Orthorhombic Mg2SbAsO6 from first principles

This crystal was derived from Mg2BiAsO6 (Cmcm) by replacing Bi by Sb.

Method
We optimised the atoms and lattice with plane-wave r2SCAN in our DFT code, keeping the symmetry. We then ran the hybrid HSE06 (VASP) on the result. For comparison we relaxed it with PBEsol (our DFT code).

Computing times, on virtual CPUs of a shared AMD EPYC server
Method | k-points | One run
r2SCAN (our DFT code) | 3×3×4 | 49 s on 1 CPU
PBEsol (our DFT code) | 3×3×4 | 28 s on 1 CPU
r2SCAN+D4 (our DFT code) | 3×3×4 | 31 s on 1 CPU
mBEEF (VASP) | 3×3×4 | not given
HSE06 (VASP) | 2×2×2 | not given
DD-PBE0 (VASP) | 2×2×2 | not given
One run is the wall time to compute the 20-atom cell from scratch, at fixed geometry with those k-points, plus any analysis of its bands, orbitals and charges, which differs between methods. One run of DD-PBE0 (VASP) leaves out the run for its permittivity.

Spin-orbit coupling is left out of the properties listed below, though the crystal holds Sb.

Properties
Property | r2SCAN | HSE06 | PBEsol
Band gap (eV) | 3.64 | 4.37 | 3.13
Formation energy (eV/atom) | −2.087 | n/a | −1.951
Volume per atom (Å³) | 12.96 | n/a | 13.00
Mean static permittivity | 13.9 | n/a | n/a
Harmonic-mean electron mass (m_e) | 0.846 | n/a | 0.804

In r2SCAN the gap is nearly direct; the valence edge is mainly O p and Sb s; the conduction edge is mainly Sb p. The hybrid DD-PBE0 in the program VASP disagrees on the band gap, giving 5.48 eV.

Stability
At 0 K, r2SCAN finds a vibration that is very soft or unstable.

Structure
data_Mg2SbAsO6
_symmetry_space_group_name_H-M 'Cmcm'
_symmetry_Int_Tables_number 63
_cell_length_a 7.89
_cell_length_b 12.327
_cell_length_c 5.33
_cell_angle_alpha 90
_cell_angle_beta 90
_cell_angle_gamma 90
loop_
_atom_site_label
_atom_site_fract_x
_atom_site_fract_y
_atom_site_fract_z
O1 0.1622 0 0
O2 0 0.6159 0.0034
O3 0.1758 0.2269 0.25
Mg1 0.3062 0.095 0.25
As1 0 0.3005 0.25
Sb1 0 0.0831 0.75

Mg has 5 O at 1.92 to 2.11 Å; Sb has 4 O at 2.11 Å; As has 4 O at 1.66 to 1.70 Å.